ZrTi4V2N7 (R3m)

The starting structure is that of TiN (Fm-3m), with 2/7 of the Ti replaced by V and 1/7 of the Ti replaced by Zr in one ordered arrangement.

How was it computed?
We optimised the atoms and lattice with plane-wave PBE, keeping the symmetry. For comparison we relaxed it with the machine-learned potential PET-OMat-S.

Computing times, on virtual CPUs of a shared Intel Xeon (Granite Rapids) server
Method | k-points | One run
PBE | 11×11×11 | 3.7 min on 2 CPUs
r2SCAN | 11×11×11 | 3.8 min on 2 CPUs
PET-OMat-S | n/a | under 1 s on 1 CPU
One run is the wall time to compute the 14-atom cell from scratch, at fixed geometry with those k-points, plus any analysis of its bands, orbitals and charges, which differs between methods.

The density of states is a broadened average over interpolated bands, and can be 20% or more from the value at the Fermi level itself.

Where are the atoms?
Trigonal, R3m (No. 160, hexagonal axes), with a = 3.014 Å, c = 51.715 Å
N 3a (0, 0, 0.6453), 3a (0, 0, 0.9318), 3a (0, 0, 0.2096), 3a (0, 0, 0.4962), 3a (0, 0, 0.7846), 3a (0, 0, 0.0731), 3a (0, 0, 0.3594)
Ti 3a (0, 0, 0.0020), 3a (0, 0, 0.2882), 3a (0, 0, 0.8528), 3a (0, 0, 0.7167)
V 3a (0, 0, 0.1411), 3a (0, 0, 0.4283)
Zr 3a (0, 0, 0.5708)

What does the calculation predict?
Formation energy (eV/atom): PBE gives −1.467, PET-OMat-S gives −1.541
Volume per atom (Å³): PBE gives 9.68, PET-OMat-S gives 9.72
Bulk modulus (GPa): PET-OMat-S gives 272
Density of states within 0.4 eV of E_F (states/eV per atom): PBE gives 0.53

It has no band gap in PBE, and the states at the Fermi level are mainly V d and Ti d. The tight-binding model GFN1-xTB disagrees on the volume per atom, giving 8.82 Å³.

What is known of its stability?
At 0 K, PET-OMat-S finds it unstable, with imaginary vibration in a supercell of 56 atoms (down to 130i cm⁻¹).